Relaxed structures: Li2SnF6

A uniaxial stress strained Li2SnF6 along [11-20]. Positive strain is tensile. The atoms and the rest of the lattice relaxed, so that the only stress is the imposed one.

Li2SnF6 (P-31m), relaxed in PBE (our DFT code):
{"group": "P-31m", "cell": {"a": 5.045, "c": 4.631}, "sites": [["F", "6k", 0, 0.3237, 0.2525], ["Li", "2d", "1/3", "2/3", 0.5], ["Sn", "1a", 0, 0, 0]]}

Li2SnF6 (P-31m), relaxed in PW91 (SIESTA):
{"group": "P-31m", "cell": {"a": 5.088, "c": 4.63}, "sites": [["F", "6k", 0, 0.3263, 0.2544], ["Li", "2d", "1/3", "2/3", 0.5], ["Sn", "1a", 0, 0, 0]]}

Li2SnF6 (P-31m), -0.5% uniaxial strain along [11-20], relaxed in PBE (our DFT code):
{"group": "C2/m", "cell": {"a": 5.02, "b": 8.748, "c": 4.637, "beta": 90.07}, "sites": [["F", "4i", 0.1755, 0.5, 0.2525], ["F", "8j", 0.1622, 0.1618, 0.2525], ["Li", "4h", 0, 0.3335, 0.5], ["Sn", "2a", 0, 0, 0]]}

Li2SnF6 (P-31m), -0.5% uniaxial strain along [11-20], relaxed in r2SCAN (our DFT code):
{"group": "C2/m", "cell": {"a": 4.9, "b": 8.536, "c": 4.561, "beta": 90.04}, "sites": [["F", "4i", 0.1722, 0.5, 0.2535], ["F", "8j", 0.1636, 0.1634, 0.2533], ["Li", "4h", 0, 0.3334, 0.5], ["Sn", "2a", 0, 0, 0]]}

Li2SnF6 (P-31m), -0.5% uniaxial strain along [11-20], relaxed in PW91 (SIESTA):
{"group": "C2/m", "cell": {"a": 5.062, "b": 8.821, "c": 4.637, "beta": 90.04}, "sites": [["F", "4i", 0.1725, 0.5, 0.2542], ["F", "8j", 0.163, 0.1631, 0.2545], ["Li", "4h", 0, 0.3334, 0.5], ["Sn", "2a", 0, 0, 0]]}

Li2SnF6 (P-31m), +0.5% uniaxial strain along [11-20], relaxed in PBE (our DFT code):
{"group": "C2/m", "cell": {"a": 5.07, "b": 8.729, "c": 4.625, "beta": 90.08}, "sites": [["F", "4i", 0.1772, 0.5, 0.7474], ["F", "8j", 0.1615, 0.1619, 0.7475], ["Li", "4h", 0, 0.3332, 0.5], ["Sn", "2a", 0, 0, 0]]}

Li2SnF6 (P-31m), +0.5% uniaxial strain along [11-20], relaxed in r2SCAN (our DFT code):
{"group": "C2/m", "cell": {"a": 4.949, "b": 8.52, "c": 4.547, "beta": 90.06}, "sites": [["F", "4i", 0.174, 0.5, 0.7466], ["F", "8j", 0.1632, 0.1635, 0.7466], ["Li", "4h", 0, 0.3333, 0.5], ["Sn", "2a", 0, 0, 0]]}

Li2SnF6 (P-31m), +0.5% uniaxial strain along [11-20], relaxed in PW91 (SIESTA):
{"group": "C2/m", "cell": {"a": 5.113, "b": 8.802, "c": 4.622, "beta": 90.06}, "sites": [["F", "4i", 0.1745, 0.5, 0.7456], ["F", "8j", 0.1631, 0.1632, 0.7456], ["Li", "4h", 0, 0.3333, 0.5], ["Sn", "2a", 0, 0, 0]]}

Li2SnF6 (P-31m), +1% uniaxial strain along [11-20], relaxed in PBE (our DFT code):
{"group": "C2/m", "cell": {"a": 5.095, "b": 8.719, "c": 4.619, "beta": 90.17}, "sites": [["F", "4i", 0.178, 0.5, 0.7474], ["F", "8j", 0.161, 0.162, 0.7475], ["Li", "4h", 0, 0.3331, 0.5], ["Sn", "2a", 0, 0, 0]]}

Li2SnF6 (P-31m), +1% uniaxial strain along [11-20], relaxed in r2SCAN (our DFT code):
{"group": "C2/m", "cell": {"a": 4.973, "b": 8.513, "c": 4.541, "beta": 90.12}, "sites": [["F", "4i", 0.1749, 0.5, 0.7466], ["F", "8j", 0.163, 0.1635, 0.7466], ["Li", "4h", 0, 0.3332, 0.5], ["Sn", "2a", 0, 0, 0]]}

Li2SnF6 (P-31m), +1% uniaxial strain along [11-20], relaxed in PW91 (SIESTA):
{"group": "C2/m", "cell": {"a": 5.138, "b": 8.794, "c": 4.615, "beta": 90.12}, "sites": [["F", "4i", 0.1754, 0.5, 0.7456], ["F", "8j", 0.1628, 0.1632, 0.7456], ["Li", "4h", 0, 0.3332, 0.5], ["Sn", "2a", 0, 0, 0]]}

Li2SnF6 (P-31m), +1% uniaxial strain along [11-20], other dimensions held, relaxed in PBE (our DFT code):
{"group": "C2/m", "cell": {"a": 5.095, "b": 8.738, "c": 4.631, "beta": 90.0}, "sites": [["F", "4i", 0.1785, 0.5, 0.2521], ["F", "8j", 0.1611, 0.1617, 0.2525], ["Li", "4h", 0, 0.3331, 0.5], ["Sn", "2a", 0, 0, 0]]}

Li2SnF6 (P-31m), +1% uniaxial strain along [11-20], other dimensions held, relaxed in r2SCAN (our DFT code):
{"group": "C2/m", "cell": {"a": 4.973, "b": 8.529, "c": 4.554, "beta": 90.0}, "sites": [["F", "4i", 0.1753, 0.5, 0.253], ["F", "8j", 0.1629, 0.1633, 0.2533], ["Li", "4h", 0, 0.3333, 0.5], ["Sn", "2a", 0, 0, 0]]}

Li2SnF6 (P-31m), +1% uniaxial strain along [11-20], other dimensions held, relaxed in PW91 (SIESTA):
{"group": "C2/m", "cell": {"a": 5.138, "b": 8.812, "c": 4.63, "beta": 90.0}, "sites": [["F", "4i", 0.1758, 0.5, 0.2539], ["F", "8j", 0.1625, 0.163, 0.2543], ["Li", "4h", 0, 0.3332, 0.5], ["Sn", "2a", 0, 0, 0]]}
